Crystal record: Ta2WMo (P4mm)

The starting structure is a calculated one from the Alexandria database (agm003183378).

Structure relaxed by r2SCAN in our DFT code. Relaxed separately: the hybrid HSE06 (our DFT code).

Computing times, on virtual CPUs of a shared Intel Xeon server
Method | k-points | One run
r2SCAN (our DFT code) | 12×12×6 | 83 s on 1 CPU
SCAN (VASP) | 12×12×6 | not given
TM (VASP) | 12×12×6 | not given
HSEsol (our DFT code) | 10×10×5 | 1.7 min on 4 CPUs
HSE06 (our DFT code) | 10×10×5 | 84 s on 4 CPUs
PBEsol+DMFT (w2dynamics) | 16×16×8 | not given
One run is the wall time to compute the 4-atom cell from scratch, at fixed geometry with those k-points, plus any analysis of its bands, orbitals and charges, which differs between methods. DMFT's k-points and times are for primitive cells, which can have fewer atoms, and one run covers its bands and all the iterations of its loop.

The plasma energy is the unscreened one, from the bands' slopes on the Fermi surface, which was sampled on a fine grid of its own, and not on the k-mesh. It is not the plasmon's energy, which is shifted by transitions between bands. Among metals that have been measured, Drude fits to optical data mostly come within 10% of such values for simple and noble metals. They are up to about 40% lower for transition metals and their compounds, and lower still for strongly correlated ones. The mean over directions is a root mean square. Spin-orbit coupling can matter with Ta and W: in tests on metals with 5d elements, it lowered the plasma energy by 5% typically and 17% at most. The resistivity is only the part that phonons cause in a perfect, ordered crystal, by the Boltzmann equation with harmonic phonons and no thermal expansion. In tests, half of 74 compounds measured 1.1 to 2 times r2SCAN's value, or 1.2 to 2.1 times PBEsol's, in part from their defects. A quarter measured more, carbides often several times as much, and a few about a third less than was computed. Spin-orbit coupling is left out, and can matter with Ta or W: in tests with Ta, W, Re, Ir and Pt, leaving it out put the resistivity 4 to 36% low. The mean over directions is the inverse of the mean conductivity, and is near a polycrystal's value. HSE06 tends to make a metal's bands too wide and its moments too large, so a GGA is often nearer to measurement.

The crystal is tetragonal, P4mm (No. 99), with a = 3.202 Å, c = 6.541 Å. Its sites are Mo 1b (1/2, 1/2, 3/4); Ta 1a (0, 0, 0.999), 1b (1/2, 1/2, 0.263); W 1a (0, 0, 0.515).

At 0 K, r2SCAN finds no imaginary vibration in a supercell of 128 atoms.

Method | Formation energy (eV/atom) | Volume per atom (Å³) | Resistivity from phonons at 300 K (mean over directions), in μΩ cm | Drude plasma energy (mean over directions), in eV
r2SCAN | −0.109 | 16.77 | 5.95 | 7.34
HSE06 | −0.121 | 16.69 | n/a | n/a

It has no band gap in r2SCAN. It has none in HSEsol or HSE06 either. Dynamical mean-field theory (PBEsol+DMFT in w2dynamics; U = 3.2 eV and J = 0.53 eV on Mo d) describes the paramagnet at 600 K. Such results depend on U and J. The paramagnet is a Fermi liquid. It has a mass enhancement of 1.0 and no large unscreened d moment.